Tetragonal MgGeS2 from first principles

MgGeS2 was derived from CaGeTe2 (P4/mmm) by replacing Ca by Mg, then replacing Te by S.

How was it computed?
The geometry is from r2SCAN (VASP, 500 eV cutoff) under symmetry constraints. Single-point runs followed with RPA@r2SCAN (VASP). Values from PBEsol (VASP) follow a separate relaxation.

Computing times, on virtual CPUs of a shared Intel Xeon server
Method | k-points | One run
r2SCAN (VASP) | 8×8×6 | not given
r2SCAN (GPAW) | 8×8×6 | 94 s on 2 CPUs
PBEsol (VASP) | 8×8×6 | not given
r2SCAN+rVV10 (VASP) | 8×8×6 | not given
SCAN+rVV10 (VASP) | 8×8×6 | not given
TPSSh (VASP) | 4×4×3 | not given
HSE06 (VASP) | 4×4×3 | not given
RPA@r2SCAN (VASP) | n/a | not given
One run is the wall time to compute the 4-atom cell from scratch, at fixed geometry with those k-points, plus any analysis of its bands, orbitals and charges, which differs between methods. Semilocal runs correct the energies, forces and stresses of TPSSh (VASP) and HSE06 (VASP) for a coarse k-mesh, and a single run's time leaves them out. The RPA's time for a cell covers about twenty starts of its program, on the primitive cell and several k-meshes, which count as one run.

The formation energy's elemental references include the S8 molecule. The RPA's numerical error is about 5 meV per atom in a crystal with a clear gap and 15 in one without, or at times three times that, so it doesn't resolve smaller differences.

What does the calculation predict?
Property | r2SCAN | PBEsol | RPA@r2SCAN
Formation energy (eV/atom) | −0.894 | −0.866 | −0.965
Volume per atom (Å³) | 18.59 | 18.25 | n/a
Bulk modulus (GPa) | 74 | 75 | n/a
Shear modulus (GPa) | 52 | 50 | n/a
Debye temperature from elasticity (K) | 474 | 464 | n/a
Highest TO phonon at Γ (cm⁻¹) | n/a | 251 | n/a

It has no band gap in r2SCAN.

What is known of its stability?
At 0 K, PBEsol finds a vibration that is very soft or unstable, though local-orbital vdW-DF-cx in the program SIESTA finds no imaginary vibration at the zone centre.

Where are the atoms?
The crystal is tetragonal (P4/mmm). Its primitive cell in JSON:
{"lattice_angstrom": [[3.7475, 0.0, 0.0], [0.0, 3.7475, 0.0], [0.0, 0.0, 5.2959]], "species": ["Mg", "Ge", "S", "S"], "fractional": [[0.0, 0.0, 0.0], [0.5, 0.5, 0.5], [0.0, 0.0, 0.5], [0.5, 0.5, 0.0]]}

Mg has 6 S at 2.65 Å; Ge has 6 S at 2.65 Å.